Na6O2ClI (P4/mmm)

This crystal was derived from K6O2BrI (P4/mmm; itself made from K3OI by substitution) by replacing K by Na, then replacing Br by Cl.

How was it computed?
We optimised the atoms and lattice with plane-wave PBE in VASP, keeping the symmetry. We then ran the hybrid HSE06@PBE (GPAW) and r2SCAN (VASP) on the result. For comparison we relaxed it with the machine-learned potential MACE-MPA-0.

Computing times, on virtual CPUs of a shared server
Method | k-points | One run
PBE (VASP) | 7×7×3 | not given
r2SCAN (VASP) | 7×7×3 | not given
HSE06@PBE (GPAW) | 4×4×2 | 3.1 min on 8 CPUs
MACE-MPA-0 | n/a | 3.7 s on 1 CPU
One run is the wall time to compute the 10-atom cell from scratch, at fixed geometry with those k-points, plus any analysis of its bands, orbitals and charges, which differs between methods.

Spin-orbit coupling is left out of the properties listed below, though the crystal holds I. The formation energy's elemental references include the I2 molecule.

Where are the atoms?
The crystal is tetragonal (P4/mmm). Its primitive cell in fractional coordinates:
a, b, c = 4.64, 4.64, 9.282 Å; α, β, γ = 90°, 90°, 90°
O 0 0 0.7557
O 0 0 0.2443
Na 0 0 0
Na 0 0.5 0.7616
Na 0.5 0 0.7616
Na 0 0 0.5
Na 0 0.5 0.2384
Na 0.5 0 0.2384
Cl 0.5 0.5 0
I 0.5 0.5 0.5

What does the calculation predict?
Property | Method and value
Band gap (eV) | PBE gives 1.98, HSE06@PBE gives 3.47, r2SCAN gives 2.54
Formation energy (eV/atom) | PBE gives −1.382, MACE-MPA-0 gives −1.461
Volume per atom (Å³) | PBE gives 19.98, MACE-MPA-0 gives 20.66
Bulk modulus (GPa) | MACE-MPA-0 gives 29
Harmonic-mean electron mass (m_e) | PBE gives 0.312
Harmonic-mean hole mass (m_e) | PBE gives 1.52

In PBE the gap is direct; the valence edge is mainly O p.

What is known of its stability?
At 0 K, MACE-MPA-0 finds no imaginary vibration in a supercell of 40 atoms.